Computed properties of Mn3HgSe2Te2 (P3m1)

Mn3HgSe2Te2 was built from Cd3HgSe2Te2 (P3m1; itself made from CdTe by substitution) by replacing Cd by Mn.

How was it computed?
r2SCAN: meta-GGA DFT (our DFT code), gave the structure
HSE06: hybrid DFT (VASP), relaxed for itself
PBEsol: plane-wave DFT (our DFT code), relaxed for itself

Computing times, on virtual CPUs of a shared AMD EPYC server
Method | k-points | One run
r2SCAN (our DFT code) | 10×10×3 | 1.9 min on 2 CPUs
PBEsol (our DFT code) | 10×10×3 | 2.8 min on 1 CPU
MS2 (VASP) | 10×10×3 | not given
HSE12 (our DFT code) | 4×4×1 | 83 s on 2 CPUs
HSE06 (VASP) | 4×4×1 | not given
One run is the wall time to compute the 8-atom cell from scratch, at fixed geometry with those k-points, plus any analysis of its bands, orbitals and charges, which differs between methods. Semilocal runs correct the energies, forces and stresses of HSE12 (our DFT code) and HSE06 (VASP) for a coarse k-mesh, and a single run's time leaves them out.

Spin-orbit coupling is left out of the properties listed below, though the crystal holds Hg and Te. The formation energy's elemental references include antiferromagnetic fcc Mn. The HSE06 k-mesh is coarse, which can put its gap about 0.05 eV off. Bulk Mn3HgSe2Te2 was computed with parallel spins. At its relaxed geometry under PBEsol, the lower of two antiparallel starts ends about 180 meV per magnetic atom lower, so the moment, gap and stability given are not the ground state's.

What does the calculation predict?
Property | Method and value
Band gap (eV) | r2SCAN gives 0.45, HSE06 gives 1.04, PBEsol gives 0.00
Formation energy (eV/atom) | r2SCAN gives −0.587, HSE06 gives −0.720, PBEsol gives −0.040
Spin moment per atom (μB) | r2SCAN gives 1.88, HSE06 gives 1.88, PBEsol gives 1.86
Volume per atom (Å³) | r2SCAN gives 29.70, HSE06 gives 30.15, PBEsol gives 28.25

In r2SCAN the valence edge is mainly Te p. The hybrid HSE12 in our DFT code disagrees on the band gap, giving 1.31 eV.

What is known of its stability?
At 0 K, r2SCAN finds no imaginary vibration at the zone centre.

Where are the atoms?
Trigonal, P3m1 (No. 156), with a = 4.389 Å, c = 14.245 Å
Se 1b (1/3, 2/3, 0.4389), 1b (1/3, 2/3, 0.9481)
Mn 1a (0, 0, 0.9928), 1b (1/3, 2/3, 0.2594), 1a (0, 0, 0.4845)
Te 1a (0, 0, 0.1880), 1a (0, 0, 0.6781)
Hg 1b (1/3, 2/3, 0.7604)